Relaxed structures: AuSn4

Shear strain was applied to AuSn4 between [001] and [100]. The strain is the decrease of the right angle between them, in hundredths of a radian. Only the atoms relaxed in the strained cells.

AuSn4 (Ccce), +1.8% shear strain between [001] and [100], relaxed in r2SCAN (VASP):
{"group": "C2/c", "cell": {"a": 6.493, "b": 12.037, "c": 6.536, "beta": 91.03}, "sites": [["Au", "4e", 0, 0.2486, 0.75], ["Sn", "8f", 0.1667, 0.1185, 0.0851], ["Sn", "8f", 0.1672, 0.3813, 0.4179]]}

AuSn4 (Ccce), +1.8% shear strain between [001] and [100], relaxed in PBEsol (VASP):
{"group": "C2/c", "cell": {"a": 6.489, "b": 11.77, "c": 6.521, "beta": 91.03}, "sites": [["Au", "4e", 0, 0.2489, 0.75], ["Sn", "8f", 0.1629, 0.1192, 0.0841], ["Sn", "8f", 0.163, 0.3802, 0.4187]]}

AuSn4 (Ccce), +1.8% shear strain between [001] and [100], relaxed in LDA (SIESTA):
{"group": "C2/c", "cell": {"a": 6.467, "b": 11.674, "c": 6.509, "beta": 91.03}, "sites": [["Au", "4e", 0, 0.249, 0.75], ["Sn", "8f", 0.1625, 0.119, 0.0846], ["Sn", "8f", 0.1627, 0.3803, 0.4179]]}

AuSn4 (Ccce), +3.6% shear strain between [001] and [100], relaxed in r2SCAN (VASP):
{"group": "C2/c", "cell": {"a": 6.493, "b": 12.037, "c": 6.537, "beta": 92.06}, "sites": [["Au", "4e", 0, 0.2471, 0.75], ["Sn", "8f", 0.1668, 0.1184, 0.0866], ["Sn", "8f", 0.1676, 0.3813, 0.4197]]}

AuSn4 (Ccce), +3.6% shear strain between [001] and [100], relaxed in PBEsol (VASP):
{"group": "C2/c", "cell": {"a": 6.489, "b": 11.77, "c": 6.522, "beta": 92.06}, "sites": [["Au", "4e", 0, 0.2479, 0.75], ["Sn", "8f", 0.1629, 0.1188, 0.0852], ["Sn", "8f", 0.1634, 0.38, 0.4201]]}

AuSn4 (Ccce), +3.6% shear strain between [001] and [100], relaxed in LDA (SIESTA):
{"group": "C2/c", "cell": {"a": 6.468, "b": 11.674, "c": 6.509, "beta": 92.06}, "sites": [["Au", "4e", 0, 0.248, 0.75], ["Sn", "8f", 0.1626, 0.1186, 0.0857], ["Sn", "8f", 0.1629, 0.38, 0.4192]]}

AuSn4 (Ccce), +5.4% shear strain between [001] and [100], relaxed in r2SCAN (VASP):
{"group": "C2/c", "cell": {"a": 6.495, "b": 12.037, "c": 6.538, "beta": 93.09}, "sites": [["Au", "4e", 0, 0.2458, 0.75], ["Sn", "8f", 0.167, 0.1181, 0.0879], ["Sn", "8f", 0.1683, 0.3812, 0.4211]]}

AuSn4 (Ccce), +5.4% shear strain between [001] and [100], relaxed in PBEsol (VASP):
{"group": "C2/c", "cell": {"a": 6.491, "b": 11.77, "c": 6.523, "beta": 93.09}, "sites": [["Au", "4e", 0, 0.2467, 0.75], ["Sn", "8f", 0.1632, 0.1184, 0.0863], ["Sn", "8f", 0.1636, 0.3799, 0.4218]]}

AuSn4 (Ccce), +5.4% shear strain between [001] and [100], relaxed in LDA (SIESTA):
{"group": "C2/c", "cell": {"a": 6.47, "b": 11.674, "c": 6.511, "beta": 93.09}, "sites": [["Au", "4e", 0, 0.2469, 0.75], ["Sn", "8f", 0.1629, 0.1181, 0.0868], ["Sn", "8f", 0.1632, 0.3798, 0.4209]]}
